Relaxed structures: TiSiC2

Films of TiSiC2 with (11-20) faces were cut to different thicknesses. Each has the bulk's composition, and bare surfaces. Indices refer to the conventional cell of the ordered crystal (P63mc). The in-plane lattice was held at the bulk's, and all atoms relaxed.

The (11-20) surface of TiSiC2 (P63mc), 4.8 Å film, relaxed in PBEsol (Quantum ESPRESSO):
24
Lattice="10.6396 0 0 0 5.4881 0 0 0 16.1696" pbc="T T F"
Ti 4.656 0.798 6.443
C 5.432 2.596 6.441
C 0.112 2.892 6.441
Ti 9.976 4.69 6.443
C 2.739 1.054 6.639
C 8.058 4.434 6.639
Si 1.843 2.616 6.78
Si 7.163 2.872 6.78
C 0.086 0.134 8.085
Si 2.015 0.067 8.085
C 7.878 1.732 8.085
Ti 9.922 2.04 8.085
Ti 4.602 3.448 8.085
C 2.559 3.756 8.085
C 5.406 5.354 8.085
Si 7.335 5.421 8.085
Si 1.843 2.616 9.39
Si 7.163 2.872 9.39
C 2.739 1.054 9.53
C 8.058 4.434 9.53
Ti 4.656 0.798 9.727
C 5.432 2.596 9.728
C 0.112 2.892 9.728
Ti 9.976 4.69 9.727

The (11-20) surface of TiSiC2 (P63mc), 6.3 Å film, relaxed in PBEsol (Quantum ESPRESSO):
32
Lattice="10.6396 0 0 0 5.4881 0 0 0 17.7544" pbc="T T F"
Ti 4.672 0.833 6.415
C 5.433 2.626 6.432
C 0.113 2.862 6.432
Ti 9.992 4.655 6.415
C 2.789 1.125 6.747
C 8.109 4.363 6.747
Si 1.835 2.653 6.852
Si 7.154 2.835 6.852
C 0.089 0.133 8.016
Ti 9.919 1.995 8.045
Ti 4.599 3.493 8.045
C 5.409 5.355 8.016
Si 1.992 0.088 8.076
C 7.872 1.702 8.083
C 2.552 3.786 8.083
Si 7.312 5.4 8.076
Ti 4.599 0.749 9.709
C 2.552 1.042 9.671
C 5.409 2.611 9.739
Si 7.312 2.656 9.678
Si 1.992 2.832 9.678
C 0.089 2.877 9.739
C 7.872 4.446 9.671
Ti 9.919 4.739 9.709
Si 7.154 0.091 10.903
Si 1.835 5.397 10.903
C 8.109 1.619 11.007
C 2.789 3.869 11.007
C 0.113 0.118 11.322
Ti 9.992 1.911 11.339
Ti 4.672 3.577 11.339
C 5.433 5.37 11.322

The (11-20) surface of TiSiC2 (P63mc), 7.9 Å film, relaxed in PBEsol (Quantum ESPRESSO):
40
Lattice="10.6396 0 0 0 5.4881 0 0 0 19.3392" pbc="T T F"
Ti 4.689 0.834 6.397
C 5.478 2.619 6.396
C 0.158 2.87 6.396
Ti 10.009 4.654 6.397
C 2.819 1.126 6.772
C 8.139 4.362 6.772
Si 1.861 2.652 6.87
Si 7.181 2.836 6.87
C 0.082 0.123 8.005
Ti 9.919 1.985 7.982
Ti 4.599 3.503 7.982
C 5.402 5.365 8.005
Si 1.987 0.094 8.108
C 7.875 1.699 8.131
C 2.555 3.789 8.131
Si 7.307 5.394 8.108
Ti 4.593 0.794 9.67
C 2.516 1.001 9.67
C 5.365 2.639 9.67
Si 7.267 2.67 9.67
C 0.045 2.849 9.67
Si 1.947 2.818 9.67
C 7.836 4.487 9.67
Ti 9.912 4.694 9.67
Si 1.987 0.094 11.231
C 7.875 1.699 11.209
C 2.555 3.789 11.209
Si 7.307 5.394 11.231
C 0.082 0.123 11.334
C 5.402 5.365 11.334
Ti 9.919 1.985 11.357
Ti 4.599 3.503 11.357
Si 1.861 2.652 12.469
Si 7.181 2.836 12.469
C 2.819 1.126 12.567
C 8.139 4.362 12.567
Ti 4.689 0.834 12.942
C 5.478 2.619 12.943
C 0.158 2.87 12.943
Ti 10.009 4.654 12.942
